Computed properties of Mn16SnGe (C2/m)

This crystal was built from Mn8Si (I4/mmm) by replacing 50% of the Si by Ge in an ordered pattern, then replacing Si by Sn.

We optimised the atoms and lattice with plane-wave r2SCAN in our DFT code, keeping the symmetry. For comparison we relaxed it with the hybrid HSE06 (our DFT code).

Computing times, on virtual CPUs of a shared AMD EPYC server
Method | k-points | One run
r2SCAN (our DFT code) | 6×6×5 | 81 s on 2 CPUs
r2SCAN (VASP) | 6×6×5 | not given
r2SCAN-L (VASP) | 6×6×5 | not given
r2SCAN+rVV10 (VASP) | 6×6×5 | not given
HSE06 (our DFT code) | 6×6×5 | 2.4 min on 12 CPUs
HSEsol (our DFT code) | 6×6×5 | 2.4 min on 12 CPUs
One run is the wall time to compute the 18-atom cell from scratch, at fixed geometry with those k-points, plus any analysis of its bands, orbitals and charges, which differs between methods.

The properties listed below are for a state with no moment on Mn. The formation energy's elemental references include antiferromagnetic fcc Mn. HSE06 tends to make a metal's bands too wide and its moments too large, so a GGA is often nearer to measurement. The density of states is a broadened average over interpolated bands, and can be 20% or more from the value at the Fermi level itself. The k-mesh alone can make changes of about 3% in the density of states, so its trend here is hardly resolved.

Method | Formation energy (eV/atom) | Volume per atom (Å³) | Density of states within 0.4 eV of E_F (states/eV per atom)
r2SCAN | 0.475 | 11.21 | 1.07
HSE06 | n/a | 10.98 | 0.52

It has no band gap in r2SCAN, and the states at the Fermi level are mainly Mn d. It has none in HSE06 or HSEsol either. PBEsol in our DFT code disagrees on the formation energy, giving −0.002 eV/atom. The machine-learned potential PET-OMat-S disagrees on the formation energy, giving 0.017 eV/atom.

At 0 K, PBEsol in our DFT code finds no imaginary vibration at the zone centre. In r2SCAN it is unstable against its elements.

The crystal is monoclinic (C2/m). Its primitive cell in extended XYZ format, in Å:
18
Lattice="-3.778 -3.774 -1.764 3.778 -3.774 -1.764 0 -0.0067 7.0699" pbc="T T T"
Ge 0 0 0
Sn 0 -0.003 3.535
Mn 2.424 -5.122 3.586
Mn -1.401 -1.409 1.732
Mn -2.424 -2.432 -0.044
Mn 1.401 -6.145 1.81
Mn 1.401 -1.409 1.732
Mn -2.424 -5.122 3.586
Mn 2.424 -2.432 -0.044
Mn -1.401 -6.145 1.81
Mn -1.215 -3.774 -1.764
Mn -1.112 -3.777 1.771
Mn 1.215 -3.774 -1.764
Mn 1.112 -3.777 1.771
Mn 0 -4.969 3.59
Mn 0 -4.897 -0.052
Mn 0 -2.658 3.593
Mn 0 -2.585 -0.048